Relaxed structures: In3PAsSb

The amount of S in In3PAsSb was varied, by putting it in place of one As atom (site 2 of 2) in cells of 36 and 24 atoms. In each cell the atoms and the lattice relaxed.

In3PAsSb (P3m1), relaxed in PBEsol (VASP):
{"group": "P3m1", "cell": {"a": 4.358, "c": 21.388}, "sites": [["As", "1a", 0, 0, 0.6367], ["As", "1b", "1/3", "2/3", 0.7998], ["In", "1a", 0, 0, 0.5143], ["In", "1a", 0, 0, 0.9929], ["In", "1b", "1/3", "2/3", 0.1464], ["In", "1b", "1/3", "2/3", 0.6767], ["In", "1c", "2/3", "1/3", 0.331], ["In", "1c", "2/3", "1/3", 0.8396], ["P", "1a", 0, 0, 0.1129], ["P", "1c", "2/3", "1/3", 0.9589], ["Sb", "1b", "1/3", "2/3", 0.279], ["Sb", "1c", "2/3", "1/3", 0.4617]]}

S substituting for As (site 2 of 2) in In3PAsSb (P3m1), 16.7% S, relaxed in PBEsol (VASP):
{"group": "P31m", "cell": {"a": 7.584, "c": 21.248}, "sites": [["As", "2b", "1/3", "2/3", 0.2019], ["As", "3c", 0, 0.3328, 0.3622], ["In", "1a", 0, 0, 0.3249], ["In", "1a", 0, 0, 0.8537], ["In", "2b", "1/3", "2/3", 0.3262], ["In", "2b", "1/3", "2/3", 0.8532], ["In", "3c", 0, 0.331, 0.4865], ["In", "3c", 0, 0.3351, 0.0067], ["In", "3c", 0, 0.6639, 0.16], ["In", "3c", 0, 0.6667, 0.6694], ["P", "3c", 0, 0.3341, 0.8865], ["P", "3c", 0, 0.6697, 0.0409], ["S", "1a", 0, 0, 0.1995], ["Sb", "1a", 0, 0, 0.7204], ["Sb", "2b", "1/3", "2/3", 0.7202], ["Sb", "3c", 0, 0.665, 0.5374]]}

S substituting for As (site 2 of 2) in In3PAsSb (P3m1), 25% S, spin-polarized, relaxed in PBEsol (VASP):
24
Lattice="4.3906 0 0 -2.1953 3.8024 0 0 0 42.2624" pbc="T T T"
P 0 0 2.453
In 0 2.535 3.138
Sb 0 2.535 5.978
In 2.195 1.267 7.037
Sb 2.195 1.267 9.855
In 0 0 10.914
As 0 0 13.572
In 0 2.535 14.302
S 0 2.535 16.881
In 2.195 1.267 17.63
P 2.195 1.267 20.175
In 0 0 20.897
P 0 0 23.452
In 0 2.535 24.144
Sb 0 2.535 26.977
In 2.195 1.267 28.069
Sb 2.195 1.267 30.865
In 0 0 31.97
As 0 0 34.589
In 0 2.535 35.422
As 0 2.535 38.055
In 2.195 1.267 38.886
P 2.195 1.267 41.438
In 0 0 42.148
